Relaxed structures: HfZrSe4

A uniaxial stress strained a sheet of HfZrSe4 in its plane, at right angles to a shortest lattice vector. Positive strain is tensile. The atoms and the rest of the lattice relaxed, so that the only stress is the imposed one.

A sheet of HfZrSe4, -2.4% uniaxial strain in its plane, at right angles to a shortest lattice vector, relaxed in PBEsol (GPAW):
6
Lattice="6.2884 0 0 0 3.7486 0 0 0 16.1891" pbc="T T F"
Se 2.103 0 6.501
Se 5.271 1.874 6.505
Hf 0 0 8.095
Zr 3.144 1.874 8.095
Se 4.186 0 9.688
Se 1.018 1.874 9.685

A sheet of HfZrSe4, -1.2% uniaxial strain in its plane, at right angles to a shortest lattice vector, relaxed in PBEsol (GPAW):
6
Lattice="6.3658 0 0 0 3.7384 0 0 0 16.1891" pbc="T T F"
Se 2.119 0 6.509
Se 5.327 1.869 6.512
Hf 0 0 8.095
Zr 3.183 1.869 8.095
Se 4.247 0 9.68
Se 1.039 1.869 9.677

A sheet of HfZrSe4, +1.2% uniaxial strain in its plane, at right angles to a shortest lattice vector, relaxed in PBEsol (GPAW):
6
Lattice="6.5204 0 0 0 3.7208 0 0 0 16.1891" pbc="T T F"
Se 2.154 0 6.525
Se 5.441 1.86 6.528
Hf 0 0 8.095
Zr 3.26 1.86 8.095
Se 4.367 0 9.664
Se 1.079 1.86 9.661

A sheet of HfZrSe4, +2.4% uniaxial strain in its plane, at right angles to a shortest lattice vector, relaxed in PBEsol (GPAW):
6
Lattice="6.5977 0 0 0 3.7136 0 0 0 16.1891" pbc="T T F"
Se 2.172 0 6.534
Se 5.499 1.857 6.537
Hf 0 0 8.095
Zr 3.299 1.857 8.095
Se 4.426 0 9.655
Se 1.099 1.857 9.653

A sheet of HfZrSe4, +2.4% uniaxial strain in its plane, at right angles to a shortest lattice vector, other dimensions held, relaxed in PBEsol (GPAW):
6
Lattice="6.5977 0 0 0 3.7289 0 0 0 16.1891" pbc="T T F"
Se 2.174 0 6.538
Se 5.501 1.864 6.54
Hf 0 0 8.095
Zr 3.299 1.864 8.095
Se 1.096 1.864 9.649
Se 4.423 0 9.651
